Crystal record: Na4Li2CdBr8 (I4/mmm)

This crystal was derived from Na6CdCl8 (Fm-3m) by replacing Cl by Br, then replacing 33.3% of the Na by Li in an ordered pattern.

The geometry is from PBEsol (420 eV cutoff) under symmetry constraints. Values from the machine-learned potential SevenNet-l3i5+D3(BJ) follow a separate relaxation.

Computing times, on virtual CPUs of a shared Intel Xeon (Granite Rapids) server
Method | k-points | One run
PBEsol | 4×4×4 | 59 s on 1 CPU
SevenNet-l3i5+D3(BJ) | n/a | 1.4 s on 1 CPU
One run is the wall time to compute the 15-atom cell from scratch, at fixed geometry with those k-points, plus any analysis of its bands, orbitals and charges, which differs between methods.

The formation energy's elemental references include the Br2 molecule.

data_Na4Li2CdBr8
_symmetry_space_group_name_H-M 'I4/mmm'
_symmetry_Int_Tables_number 139
_cell_length_a 8.172
_cell_length_b 8.172
_cell_length_c 11.566
_cell_angle_alpha 90
_cell_angle_beta 90
_cell_angle_gamma 90
loop_
_atom_site_label
_atom_site_fract_x
_atom_site_fract_y
_atom_site_fract_z
Na1 0.25 0.25 0.25
Li1 0 0.5 0
Br1 0.2406 0.2406 0
Br2 0 0.5 0.25
Br3 0 0 0.2389
Cd1 0 0 0

Na has 6 Br at 2.89 Å; Li has 6 Br at 2.89 Å; Cd has 6 Br at 2.76 to 2.78 Å.

Property | Method and value
Band gap (eV) | PBEsol gives 3.32
Formation energy (eV/atom) | PBEsol gives −1.522, SevenNet-l3i5+D3(BJ) gives −1.619
Volume per atom (Å³) | PBEsol gives 25.75, SevenNet-l3i5+D3(BJ) gives 25.38
Bulk modulus (GPa) | SevenNet-l3i5+D3(BJ) gives 22
Harmonic-mean electron mass (m_e) | PBEsol gives 0.377
Mean electronic permittivity | PBEsol gives 3.23

In PBEsol the gap is direct; the valence edge is mainly Br p; the conduction edge is mainly Cd s and Br p.

At 0 K, PBEsol finds it unstable, with imaginary vibration at the zone centre (down to 38i cm⁻¹).